Relaxed structures: Sc3PdGa2

The outermost plane of Ga on both faces of a (101) film of Sc3PdGa2 was replaced by Al, In or Pb. The film has 18 atoms in its cell. They relaxed, at the in-plane lattice that an earlier step gave it.

A (101) film of Sc3PdGa2, about 9 Å thick ({310} on the underlying cubic axes), relaxed in PBEsol:
18
Lattice="10.3085 0 0 0 3.3182 0 0 0 21.3995" pbc="T T F"
Ga 0.832 1.659 6.56
Sc 5.73 0 6.701
Sc 9.044 0 7.173
Pd 4.261 1.659 8.032
Sc 2.138 0 8.482
Ga 7.134 1.659 8.513
Ga 10.114 1.659 9.267
Sc 5.174 0 9.971
Sc 8.177 0 10.7
Pd 3.023 1.659 10.7
Sc 0.872 0 11.428
Ga 6.24 1.659 12.132
Sc 3.908 0 12.917
Ga 9.221 1.659 12.887
Pd 1.785 1.659 13.367
Sc 7.311 0 14.227
Sc 0.317 0 14.698
Ga 5.214 1.659 14.84

A (101) film of Sc3PdGa2, about 9 Å thick ({310} on the underlying cubic axes), with Al for the outermost Ga, relaxed in PBEsol:
18
Lattice="10.3085 0 0 0 3.3182 0 0 0 21.2787" pbc="T T F"
Al 1.201 1.659 6.47
Sc 5.776 0 6.62
Sc 9.252 0 7.148
Pd 4.132 1.659 7.784
Ga 7.255 1.659 8.38
Sc 2.124 0 8.622
Ga 10.157 1.659 9.31
Sc 5.203 0 9.752
Sc 8.177 0 10.639
Pd 3.023 1.659 10.639
Sc 0.844 0 11.527
Ga 6.197 1.659 11.969
Sc 3.922 0 12.657
Ga 9.1 1.659 12.898
Pd 1.915 1.659 13.495
Sc 7.102 0 14.131
Sc 0.27 0 14.659
Al 4.845 1.659 14.808

A (101) film of Sc3PdGa2, about 9 Å thick ({310} on the underlying cubic axes), with In for the outermost Ga, relaxed in PBEsol:
18
Lattice="10.3085 0 0 0 3.3182 0 0 0 21.2787" pbc="T T F"
In 1.401 1.659 6.216
Sc 5.81 0 6.587
Sc 9.288 0 7.21
Pd 4.159 1.659 7.763
Ga 7.255 1.659 8.368
Sc 2.119 0 8.623
Ga 10.171 1.659 9.368
Sc 5.195 0 9.731
Sc 8.177 0 10.639
Pd 3.023 1.659 10.639
Sc 0.851 0 11.548
Ga 6.183 1.659 11.911
Sc 3.927 0 12.655
Ga 9.099 1.659 12.911
Pd 1.887 1.659 13.515
Sc 7.067 0 14.068
Sc 0.236 0 14.692
In 4.645 1.659 15.063

A (101) film of Sc3PdGa2, about 9 Å thick ({310} on the underlying cubic axes), with Pb for the outermost Ga, relaxed in PBEsol:
18
Lattice="10.3085 0 0 0 3.3182 0 0 0 21.2787" pbc="T T F"
Pb 0.926 1.659 6.207
Sc 5.708 0 6.638
Sc 8.912 0 7.109
Pd 4.288 1.659 8.022
Sc 2.168 0 8.469
Ga 7.088 1.659 8.471
Ga 10.092 1.659 9.161
Sc 5.199 0 9.95
Sc 8.177 0 10.639
Pd 3.023 1.659 10.639
Sc 0.847 0 11.329
Ga 6.262 1.659 12.117
Sc 3.878 0 12.809
Ga 9.267 1.659 12.808
Pd 1.758 1.659 13.257
Sc 7.443 0 14.17
Sc 0.338 0 14.641
Pb 5.12 1.659 15.072
